Relaxed structures: Mg2Y3Ag

Films of Mg2Y3Ag with (110) faces were cut to different thicknesses. Each has the bulk's composition, and bare surfaces. The in-plane lattice was held at the bulk's, and all atoms relaxed.

The (110) surface of Mg2Y3Ag (P4/mmm), 5.2 Å film, relaxed in r2SCAN:
12
Lattice="11.3085 0 0 0 5.2804 0 0 0 15.6084" pbc="T T F"
Mg 1.914 0 6.274
Mg 9.395 0 6.274
Ag 5.654 0 6.62
Y 3.853 2.64 6.681
Y 7.455 2.64 6.681
Y 0 2.64 6.767
Y 0 0 8.841
Y 3.853 0 8.927
Y 7.455 0 8.927
Ag 5.654 2.64 8.989
Mg 1.914 2.64 9.335
Mg 9.395 2.64 9.335

The (110) surface of Mg2Y3Ag (P4/mmm), 5.2 Å film, relaxed in PBEsol:
12
Lattice="11.1113 0 0 0 5.2162 0 0 0 15.6084" pbc="T T F"
Mg 1.874 0 6.215
Mg 9.238 0 6.215
Ag 5.556 0 6.592
Y 3.78 2.608 6.723
Y 7.332 2.608 6.723
Y 0 2.608 6.834
Y 0 0 8.775
Y 3.78 0 8.885
Y 7.332 0 8.885
Ag 5.556 2.608 9.017
Mg 1.874 2.608 9.394
Mg 9.238 2.608 9.394

The (110) surface of Mg2Y3Ag (P4/mmm), 7.8 Å film, relaxed in r2SCAN:
18
Lattice="11.3085 0 0 0 5.2804 0 0 0 18.2168" pbc="T T F"
Mg 1.889 0 6.458
Mg 9.419 0 6.458
Y 0 2.64 6.51
Y 3.9 2.64 6.559
Y 7.408 2.64 6.559
Ag 5.654 0 6.701
Y 0 0 9.108
Y 3.853 0 9.108
Y 7.455 0 9.108
Mg 1.895 2.64 9.108
Ag 5.654 2.64 9.108
Mg 9.414 2.64 9.108
Ag 5.654 0 11.516
Y 0 2.64 11.707
Y 3.9 2.64 11.658
Y 7.408 2.64 11.658
Mg 1.889 0 11.759
Mg 9.419 0 11.759

The (110) surface of Mg2Y3Ag (P4/mmm), 7.8 Å film, relaxed in PBEsol:
18
Lattice="11.1113 0 0 0 5.2162 0 0 0 18.2168" pbc="T T F"
Mg 1.864 0 6.467
Mg 9.247 0 6.467
Y 0 2.608 6.571
Y 3.842 2.608 6.587
Y 7.269 2.608 6.587
Ag 5.556 0 6.726
Y 0 0 9.108
Y 3.776 0 9.108
Y 7.335 0 9.108
Mg 1.876 2.608 9.108
Ag 5.556 2.608 9.108
Mg 9.235 2.608 9.108
Ag 5.556 0 11.491
Y 0 2.608 11.646
Y 3.842 2.608 11.63
Y 7.269 2.608 11.63
Mg 1.864 0 11.749
Mg 9.247 0 11.749

The (110) surface of Mg2Y3Ag (P4/mmm), 10.4 Å film, relaxed in r2SCAN:
24
Lattice="11.3085 0 0 0 5.2804 0 0 0 20.8253" pbc="T T F"
Mg 1.941 0 6.387
Mg 9.367 0 6.387
Y 0 2.64 6.486
Y 3.912 2.64 6.588
Y 7.397 2.64 6.588
Ag 5.654 0 6.686
Y 0 0 9.005
Y 3.878 0 9.1
Y 7.431 0 9.1
Mg 1.863 2.64 9.138
Ag 5.654 2.64 9.055
Mg 9.445 2.64 9.138
Mg 1.863 0 11.687
Mg 9.445 0 11.687
Y 3.878 2.64 11.726
Y 7.431 2.64 11.726
Ag 5.654 0 11.77
Y 0 2.64 11.82
Ag 5.654 2.64 14.14
Y 3.912 0 14.238
Y 7.397 0 14.238
Y 0 0 14.339
Mg 1.941 2.64 14.438
Mg 9.367 2.64 14.438

The (110) surface of Mg2Y3Ag (P4/mmm), 10.4 Å film, relaxed in PBEsol:
24
Lattice="11.1113 0 0 0 5.2162 0 0 0 20.8253" pbc="T T F"
Mg 1.909 0 6.395
Mg 9.202 0 6.395
Y 0 2.608 6.576
Ag 5.556 0 6.704
Y 3.852 2.608 6.65
Y 7.259 2.608 6.65
Y 0 0 9.01
Y 3.797 0 9.1
Y 7.314 0 9.1
Ag 5.556 2.608 9.113
Mg 1.837 2.608 9.173
Mg 9.275 2.608 9.173
Mg 1.837 0 11.653
Ag 5.556 0 11.712
Mg 9.275 0 11.653
Y 3.797 2.608 11.726
Y 7.314 2.608 11.726
Y 0 2.608 11.816
Ag 5.556 2.608 14.121
Y 0 0 14.25
Y 3.852 0 14.175
Y 7.259 0 14.175
Mg 1.909 2.608 14.431
Mg 9.202 2.608 14.431
